Crystal record: Fe3C2 (I4/mmm)

The starting structure is that of Mn3N2 (I4/mmm), with Mn replaced by Fe and N replaced by C.

How was it computed?
Structure relaxed by PBE in the program Quantum ESPRESSO. Also run on that structure: PBEsol (VASP). Relaxed separately: the machine-learned potential SevenNet-l3i5.

Computing times, on virtual CPUs of a shared server
Method | k-points | One run
PBE (Quantum ESPRESSO) | 13×13×13 | 2.9 min on 8 CPUs
PBEsol (VASP) | 13×13×13 | not given
SevenNet-l3i5 | n/a | under 1 s on 1 CPU
One run is the wall time to compute the 5-atom cell from scratch, at fixed geometry with those k-points, plus any analysis of its bands, orbitals and charges, which differs between methods.

The density of states is a broadened average over interpolated bands, and can be 20% or more from the value at the Fermi level itself. The formation energy's elemental references include diamond-cubic C. Bulk Fe3C2 was computed with parallel spins. At its relaxed geometry under PBE, the lower of two antiparallel starts ends within 15 meV per magnetic atom, so the true order is left open.

What does the calculation predict?
Formation energy (eV/atom): PBE gives 0.319, SevenNet-l3i5 gives 0.179
Spin moment per atom (μB): PBE gives 0.85, PBEsol gives 0.78
Volume per atom (Å³): PBE gives 9.17, SevenNet-l3i5 gives 9.34
Bulk modulus (GPa): SevenNet-l3i5 gives 336
Density of states at E_F (states/eV per atom): PBE gives 0.96, PBEsol gives 0.96

It has no band gap in PBE, and the states at the Fermi level are mainly Fe d.

What is known of its stability?
At 0 K, SevenNet-l3i5 finds it unstable, with imaginary vibration in a supercell of 20 atoms (down to 76i cm⁻¹). In PBE it is unstable against its elements.

Where are the atoms?
Tetragonal, I4/mmm (No. 139), with a = 2.814 Å, c = 11.581 Å
C 4e (0, 0, 0.1607)
Fe 4e (0, 0, 0.3269), 2a (0, 0, 0)